Relaxed structures: Si5C3Ge2

A uniaxial stress strained Si5C3Ge2 along [001]. Positive strain is tensile. Indices refer to the conventional cell of the ordered crystal (Imm2). The atoms and the rest of the lattice relaxed, so that the only stress is the imposed one.

Si5C3Ge2 (Imm2), relaxed in PBE (VASP):
{"group": "Imm2", "cell": {"a": 3.159, "b": 18.408, "c": 4.696}, "sites": [["C", "2b", 0, 0.5, 0.0101], ["C", "4d", 0, 0.08, 0.0106], ["Ge", "4d", 0, 0.3072, 0.0378], ["Si", "2a", 0, 0, 0.2743], ["Si", "4d", 0, 0.1777, 0.1559], ["Si", "4d", 0, 0.4216, 0.2784]]}

Si5C3Ge2 (Imm2), +1% uniaxial strain along [001], relaxed in PBE (VASP):
{"group": "Imm2", "cell": {"a": 3.162, "b": 18.3, "c": 4.743}, "sites": [["C", "2a", 0, 0, 0.01], ["C", "4d", 0, 0.4199, 0.0102], ["Ge", "4d", 0, 0.1928, 0.0351], ["Si", "2b", 0, 0.5, 0.2745], ["Si", "4d", 0, 0.0786, 0.2794], ["Si", "4d", 0, 0.3222, 0.1582]]}

Si5C3Ge2 (Imm2), +2% uniaxial strain along [001], relaxed in PBE (VASP):
{"group": "Imm2", "cell": {"a": 3.165, "b": 18.187, "c": 4.79}, "sites": [["C", "2b", 0, 0.5, 0.0101], ["C", "4d", 0, 0.0802, 0.0098], ["Ge", "4d", 0, 0.3071, 0.0322], ["Si", "2a", 0, 0, 0.2749], ["Si", "4d", 0, 0.1779, 0.1602], ["Si", "4d", 0, 0.4212, 0.2804]]}

Si5C3Ge2 (Imm2), +3% uniaxial strain along [001], relaxed in PBE (VASP):
{"group": "Imm2", "cell": {"a": 3.171, "b": 18.073, "c": 4.837}, "sites": [["C", "2a", 0, 0, 0.0101], ["C", "4d", 0, 0.4197, 0.0093], ["Ge", "4d", 0, 0.1929, 0.0291], ["Si", "2b", 0, 0.5, 0.2752], ["Si", "4d", 0, 0.079, 0.2813], ["Si", "4d", 0, 0.3219, 0.1626]]}

Si5C3Ge2 (Imm2), +3% uniaxial strain along [001], other dimensions held, relaxed in PBE (VASP):
{"group": "Imm2", "cell": {"a": 3.159, "b": 18.408, "c": 4.837}, "sites": [["C", "2b", 0, 0.5, 0.9893], ["C", "4d", 0, 0.08, 0.9898], ["Ge", "4d", 0, 0.3074, 0.9664], ["Si", "2a", 0, 0, 0.7256], ["Si", "4d", 0, 0.1777, 0.8413], ["Si", "4d", 0, 0.4216, 0.72]]}
